Crystal record: Ti10Mn8FeRu (I4/mmm)

Ti10Mn8FeRu was derived from Ti5Mn4Fe (P4/mmm) by replacing 50% of the Fe by Ru in an ordered pattern.

Method
We optimised the atoms and lattice with plane-wave r2SCAN in our DFT code, keeping the symmetry. For comparison we relaxed it with PBEsol (our DFT code) and the machine-learned potential PET-OMat-S.

Computing times, on virtual CPUs of a shared AMD EPYC server
Method | k-points | One run
r2SCAN (our DFT code) | 7×7×7 | 2.3 min on 4 CPUs
r2SCAN (VASP) | 7×7×7 | not given
PBEsol (our DFT code) | 7×7×7 | 5.3 min on 2 CPUs
r2SCAN (our DFT code, second run) | 7×7×7 | 2.9 min on 2 CPUs
PET-OMat-S | n/a | under 1 s on 1 CPU
One run is the wall time to compute the 20-atom cell from scratch, at fixed geometry with those k-points, plus any analysis of its bands, orbitals and charges, which differs between methods.

r2SCAN tends to overstate a metal's moments. The formation energy's elemental references include antiferromagnetic fcc Mn. Bulk Ti10Mn8FeRu was computed with parallel spins. At its relaxed geometry under PBEsol, the lower of two antiparallel starts ends within 15 meV per magnetic atom, so the true order is left open. That test may not hold for r2SCAN, which finds much larger moments.

Structure
The crystal is tetragonal (I4/mmm). Its primitive cell in extended XYZ format, in Å:
20
Lattice="-3.0146 3.0146 0 -3.0146 -3.0146 0 3.0146 0 15.116" pbc="T T T"
Ti 0 0 0
Ti -3.015 0 0
Ti 0 0 3.049
Ti -3.015 0 3.049
Ti 0 0 12.067
Ti -3.015 0 12.067
Ti 0 0 6.048
Ti -3.015 0 6.048
Ti 0 0 9.068
Ti -3.015 0 9.068
Mn -1.507 -1.507 1.518
Mn -1.507 1.507 1.516
Mn -1.507 -1.507 13.598
Mn -1.507 1.507 13.6
Mn -1.507 -1.507 4.521
Mn -1.507 1.507 4.537
Mn -1.507 -1.507 10.595
Mn -1.507 1.507 10.579
Ru -1.507 -1.507 7.558
Fe -1.507 1.507 7.558

Properties
Property | r2SCAN | PBEsol | PET-OMat-S
Formation energy (eV/atom) | n/a | −0.348 | −0.346
Spin moment per atom (μB) | n/a | 0.23 | n/a
Volume per atom (Å³) | n/a | 12.89 | 13.43
Bulk modulus (GPa) | n/a | 161 | 159

Stability
At 0 K, PBEsol finds no imaginary vibration at the zone centre.